Relaxed structures: Nb3Te

In Nb3Te, one Nb atom in 24 was replaced by Li, Al or Y. All runs used one cell of 32 atoms, in which the atoms and the lattice relaxed.

Nb3Te (Pm-3n), relaxed in r2SCAN+rVV10:
{"group": "Pm-3n", "cell": {"a": 5.255}, "sites": [["Nb", "6d", 0, 0.25, 0.5], ["Te", "2a", 0, 0, 0]]}

Li substituting for Nb in Nb3Te (Pm-3n), 1 in 24, relaxed in r2SCAN:
{"group": "I-4m2", "cell": {"a": 10.538, "c": 10.509}, "sites": [["Li", "2d", 0, 0.5, 0.75], ["Nb", "2a", 0, 0, 0], ["Nb", "2b", 0, 0, 0.5], ["Nb", "2c", 0, 0.5, 0.25], ["Nb", "4e", 0, 0, 0.2498], ["Nb", "4f", 0, 0.5, 0.0014], ["Nb", "16j", 0.1241, 0.2494, 0.1241], ["Nb", "16j", 0.1255, 0.2479, 0.6222], ["Te", "8i", 0, 0.2505, 0.3727], ["Te", "8i", 0, 0.2564, 0.8703]]}

Li substituting for Nb in Nb3Te (Pm-3n), 1 in 24, relaxed in PBEsol:
{"group": "I-4m2", "cell": {"a": 10.446, "c": 10.425}, "sites": [["Li", "2d", 0, 0.5, 0.75], ["Nb", "2a", 0, 0, 0], ["Nb", "2b", 0, 0, 0.5], ["Nb", "2c", 0, 0.5, 0.25], ["Nb", "4e", 0, 0, 0.2498], ["Nb", "4f", 0, 0.5, 0.0011], ["Nb", "16j", 0.1242, 0.2493, 0.1241], ["Nb", "16j", 0.1255, 0.2483, 0.6223], ["Te", "8i", 0, 0.2506, 0.3729], ["Te", "8i", 0, 0.2562, 0.8706]]}

Li substituting for Nb in Nb3Te (Pm-3n), 1 in 24, relaxed in r2SCAN+rVV10:
{"group": "I-4m2", "cell": {"a": 10.506, "c": 10.475}, "sites": [["Li", "2d", 0, 0.5, 0.75], ["Nb", "2a", 0, 0, 0], ["Nb", "2b", 0, 0, 0.5], ["Nb", "2c", 0, 0.5, 0.25], ["Nb", "4e", 0, 0, 0.2497], ["Nb", "4f", 0, 0.5, 0.001], ["Nb", "16j", 0.1241, 0.2494, 0.124], ["Nb", "16j", 0.1255, 0.248, 0.6222], ["Te", "8i", 0, 0.2506, 0.3727], ["Te", "8i", 0, 0.2564, 0.8702]]}

Li substituting for Nb in Nb3Te (Pm-3n), 1 in 24, relaxed in HSE06:
{"group": "I-4m2", "cell": {"a": 10.474, "c": 10.425}, "sites": [["Li", "2d", 0, 0.5, 0.75], ["Nb", "2a", 0, 0, 0], ["Nb", "2b", 0, 0, 0.5], ["Nb", "2c", 0, 0.5, 0.25], ["Nb", "4e", 0, 0, 0.2496], ["Nb", "4f", 0, 0.5, 0.0009], ["Nb", "16j", 0.1239, 0.2498, 0.1238], ["Nb", "16j", 0.1258, 0.2483, 0.6228], ["Te", "8i", 0, 0.2503, 0.3728], ["Te", "8i", 0, 0.2566, 0.87]]}

Li substituting for Nb in Nb3Te (Pm-3n), 1 in 24, relaxed in HSEsol:
{"group": "I-4m2", "cell": {"a": 10.403, "c": 10.357}, "sites": [["Li", "2d", 0, 0.5, 0.75], ["Nb", "2a", 0, 0, 0], ["Nb", "2b", 0, 0, 0.5], ["Nb", "2c", 0, 0.5, 0.25], ["Nb", "4e", 0, 0, 0.2496], ["Nb", "4f", 0, 0.5, 0.0008], ["Nb", "16j", 0.1239, 0.2498, 0.1239], ["Nb", "16j", 0.1258, 0.2485, 0.6228], ["Te", "8i", 0, 0.2503, 0.3728], ["Te", "8i", 0, 0.2565, 0.8701]]}

Al substituting for Nb in Nb3Te (Pm-3n), 1 in 24, relaxed in r2SCAN:
{"group": "I-4m2", "cell": {"a": 10.562, "c": 10.498}, "sites": [["Al", "2d", 0, 0.5, 0.75], ["Nb", "2a", 0, 0, 0], ["Nb", "2b", 0, 0, 0.5], ["Nb", "2c", 0, 0.5, 0.25], ["Nb", "4e", 0, 0, 0.2512], ["Nb", "4f", 0, 0.5, 0.5013], ["Nb", "16j", 0.1244, 0.2509, 0.1247], ["Nb", "16j", 0.1263, 0.2503, 0.6267], ["Te", "8i", 0, 0.2482, 0.8749], ["Te", "8i", 0, 0.2505, 0.3753]]}

Al substituting for Nb in Nb3Te (Pm-3n), 1 in 24, relaxed in PBEsol:
{"group": "I-4m2", "cell": {"a": 10.471, "c": 10.422}, "sites": [["Al", "2d", 0, 0.5, 0.75], ["Nb", "2a", 0, 0, 0], ["Nb", "2b", 0, 0, 0.5], ["Nb", "2c", 0, 0.5, 0.25], ["Nb", "4e", 0, 0, 0.2511], ["Nb", "4f", 0, 0.5, 0.5009], ["Nb", "16j", 0.1245, 0.2509, 0.1248], ["Nb", "16j", 0.1262, 0.2503, 0.6262], ["Te", "8i", 0, 0.2483, 0.875], ["Te", "8i", 0, 0.2505, 0.3753]]}

Al substituting for Nb in Nb3Te (Pm-3n), 1 in 24, relaxed in r2SCAN+rVV10:
{"group": "I-4m2", "cell": {"a": 10.531, "c": 10.469}, "sites": [["Al", "2d", 0, 0.5, 0.75], ["Nb", "2a", 0, 0, 0], ["Nb", "2b", 0, 0, 0.5], ["Nb", "2c", 0, 0.5, 0.25], ["Nb", "4e", 0, 0, 0.2512], ["Nb", "4f", 0, 0.5, 0.5014], ["Nb", "16j", 0.1244, 0.2509, 0.1247], ["Nb", "16j", 0.1262, 0.2503, 0.6266], ["Te", "8i", 0, 0.2484, 0.8748], ["Te", "8i", 0, 0.2505, 0.3753]]}

Al substituting for Nb in Nb3Te (Pm-3n), 1 in 24, relaxed in HSE06:
{"group": "I-4m2", "cell": {"a": 10.503, "c": 10.428}, "sites": [["Al", "2d", 0, 0.5, 0.75], ["Nb", "2a", 0, 0, 0], ["Nb", "2b", 0, 0, 0.5], ["Nb", "2c", 0, 0.5, 0.25], ["Nb", "4e", 0, 0, 0.2514], ["Nb", "4f", 0, 0.5, 0.5017], ["Nb", "16j", 0.1244, 0.2511, 0.1246], ["Nb", "16j", 0.1264, 0.2502, 0.6268], ["Te", "8i", 0, 0.2481, 0.8747], ["Te", "8i", 0, 0.2506, 0.3752]]}

Al substituting for Nb in Nb3Te (Pm-3n), 1 in 24, relaxed in HSEsol:
{"group": "I-4m2", "cell": {"a": 10.43, "c": 10.362}, "sites": [["Al", "2d", 0, 0.5, 0.75], ["Nb", "2a", 0, 0, 0], ["Nb", "2b", 0, 0, 0.5], ["Nb", "2c", 0, 0.5, 0.25], ["Nb", "4e", 0, 0, 0.2514], ["Nb", "4f", 0, 0.5, 0.5016], ["Nb", "16j", 0.1243, 0.251, 0.1247], ["Nb", "16j", 0.1263, 0.2503, 0.6267], ["Te", "8i", 0, 0.2482, 0.8748], ["Te", "8i", 0, 0.2505, 0.3752]]}

Y substituting for Nb in Nb3Te (Pm-3n), 1 in 24, relaxed in r2SCAN:
{"group": "I-4m2", "cell": {"a": 10.592, "c": 10.592}, "sites": [["Nb", "2a", 0, 0, 0], ["Nb", "2b", 0, 0, 0.5], ["Nb", "2c", 0, 0.5, 0.25], ["Nb", "4e", 0, 0, 0.2506], ["Nb", "4f", 0, 0.5, 0.0073], ["Nb", "16j", 0.1245, 0.2505, 0.1254], ["Nb", "16j", 0.126, 0.2475, 0.6228], ["Te", "8i", 0, 0.2478, 0.8751], ["Te", "8i", 0, 0.2496, 0.3743], ["Y", "2d", 0, 0.5, 0.75]]}

Y substituting for Nb in Nb3Te (Pm-3n), 1 in 24, relaxed in PBEsol:
{"group": "I-4m2", "cell": {"a": 10.498, "c": 10.5}, "sites": [["Nb", "2a", 0, 0, 0], ["Nb", "2b", 0, 0, 0.5], ["Nb", "2c", 0, 0.5, 0.25], ["Nb", "4e", 0, 0, 0.2506], ["Nb", "4f", 0, 0.5, 0.0064], ["Nb", "16j", 0.1246, 0.2505, 0.1254], ["Nb", "16j", 0.1259, 0.2476, 0.623], ["Te", "8i", 0, 0.2478, 0.8752], ["Te", "8i", 0, 0.2498, 0.3745], ["Y", "2d", 0, 0.5, 0.75]]}

Y substituting for Nb in Nb3Te (Pm-3n), 1 in 24, relaxed in r2SCAN+rVV10:
{"group": "I-4m2", "cell": {"a": 10.56, "c": 10.559}, "sites": [["Nb", "2a", 0, 0, 0], ["Nb", "2b", 0, 0, 0.5], ["Nb", "2c", 0, 0.5, 0.25], ["Nb", "4e", 0, 0, 0.2506], ["Nb", "4f", 0, 0.5, 0.007], ["Nb", "16j", 0.1245, 0.2505, 0.1254], ["Nb", "16j", 0.1259, 0.2476, 0.6229], ["Te", "8i", 0, 0.2478, 0.8751], ["Te", "8i", 0, 0.2497, 0.3743], ["Y", "2d", 0, 0.5, 0.75]]}

Y substituting for Nb in Nb3Te (Pm-3n), 1 in 24, relaxed in HSE06:
{"group": "I-4m2", "cell": {"a": 10.523, "c": 10.524}, "sites": [["Nb", "2a", 0, 0, 0], ["Nb", "2b", 0, 0, 0.5], ["Nb", "2c", 0, 0.5, 0.25], ["Nb", "4e", 0, 0, 0.2508], ["Nb", "4f", 0, 0.5, 0.0072], ["Nb", "16j", 0.1245, 0.2505, 0.1254], ["Nb", "16j", 0.1259, 0.2476, 0.623], ["Te", "8i", 0, 0.2478, 0.8751], ["Te", "8i", 0, 0.2496, 0.3743], ["Y", "2d", 0, 0.5, 0.75]]}

Y substituting for Nb in Nb3Te (Pm-3n), 1 in 24, relaxed in HSEsol:
{"group": "I-4m2", "cell": {"a": 10.449, "c": 10.448}, "sites": [["Nb", "2a", 0, 0, 0], ["Nb", "2b", 0, 0, 0.5], ["Nb", "2c", 0, 0.5, 0.25], ["Nb", "4e", 0, 0, 0.2507], ["Nb", "4f", 0, 0.5, 0.0067], ["Nb", "16j", 0.1245, 0.2506, 0.1254], ["Nb", "16j", 0.1259, 0.2477, 0.6231], ["Te", "8i", 0, 0.2478, 0.8751], ["Te", "8i", 0, 0.2497, 0.3744], ["Y", "2d", 0, 0.5, 0.75]]}
